Relaxed structures: In2GaPSb2

Shear strain was applied to In2GaPSb2 between [100] and [001]. The strain is the decrease of the right angle between them, in hundredths of a radian. Indices refer to the conventional cell of the ordered crystal (Imm2). Only the atoms relaxed in the strained cells.

In2GaPSb2 (Imm2), relaxed in PBE (VASP):
{"group": "Imm2", "cell": {"a": 4.41, "b": 13.344, "c": 6.25}, "sites": [["Ga", "2a", 0, 0, 0.0275], ["In", "4d", 0, 0.3483, 0.9831], ["P", "2b", 0, 0.5, 0.7259], ["Sb", "4d", 0, 0.1593, 0.7652]]}

In2GaPSb2 (Imm2), relaxed in LDA (SIESTA):
{"group": "Imm2", "cell": {"a": 4.32, "b": 13.07, "c": 6.119}, "sites": [["Ga", "2a", 0, 0, 0.028], ["In", "4d", 0, 0.3477, 0.9832], ["P", "2b", 0, 0.5, 0.7253], ["Sb", "4d", 0, 0.1592, 0.7652]]}

In2GaPSb2 (Imm2), +1.8% shear strain between [100] and [001], relaxed in PBE (VASP):
{"group": "Cm", "cell": {"a": 7.585, "b": 13.344, "c": 4.41, "beta": 124.51}, "sites": [["Ga", "2a", 0.4725, 0.5, 0.972], ["In", "4b", 0.0169, 0.3483, 0.0146], ["P", "2a", 0.2741, 0.5, 0.2745], ["Sb", "4b", 0.2348, 0.1593, 0.2371]]}

In2GaPSb2 (Imm2), +1.8% shear strain between [100] and [001], relaxed in LDA (SIESTA):
{"group": "Cm", "cell": {"a": 7.426, "b": 13.07, "c": 4.32, "beta": 124.53}, "sites": [["Ga", "2a", 0.0279, 0, 0.0288], ["In", "4b", 0.4831, 0.1523, 0.9857], ["P", "2a", 0.2253, 0, 0.7243], ["Sb", "4b", 0.2652, 0.3408, 0.7628]]}

In2GaPSb2 (Imm2), +3.6% shear strain between [100] and [001], relaxed in PBE (VASP):
{"group": "Cm", "cell": {"a": 7.52, "b": 13.344, "c": 4.41, "beta": 123.82}, "sites": [["Ga", "2a", 0.4727, 0.5, 0.9718], ["In", "4b", 0.017, 0.3483, 0.0124], ["P", "2a", 0.2739, 0.5, 0.275], ["Sb", "4b", 0.2347, 0.1593, 0.2392]]}

In2GaPSb2 (Imm2), +3.6% shear strain between [100] and [001], relaxed in LDA (SIESTA):
{"group": "Cm", "cell": {"a": 7.363, "b": 13.07, "c": 4.32, "beta": 123.84}, "sites": [["Ga", "2a", 0.0279, 0, 0.0295], ["In", "4b", 0.483, 0.1523, 0.9881], ["P", "2a", 0.2254, 0, 0.7234], ["Sb", "4b", 0.2653, 0.3408, 0.7605]]}

In2GaPSb2 (Imm2), +5.4% shear strain between [100] and [001], relaxed in PBE (VASP):
{"group": "Cm", "cell": {"a": 7.455, "b": 13.344, "c": 4.411, "beta": 123.12}, "sites": [["Ga", "2a", 0.0272, 0, 0.0282], ["In", "4b", 0.4828, 0.1517, 0.9899], ["P", "2a", 0.2263, 0, 0.7245], ["Sb", "4b", 0.2655, 0.3407, 0.7587]]}

In2GaPSb2 (Imm2), +5.4% shear strain between [100] and [001], relaxed in LDA (SIESTA):
{"group": "Cm", "cell": {"a": 7.299, "b": 13.07, "c": 4.321, "beta": 123.14}, "sites": [["Ga", "2a", 0.4723, 0.5, 0.9698], ["In", "4b", 0.0172, 0.3477, 0.0096], ["P", "2a", 0.2744, 0.5, 0.2775], ["Sb", "4b", 0.2345, 0.1592, 0.2418]]}
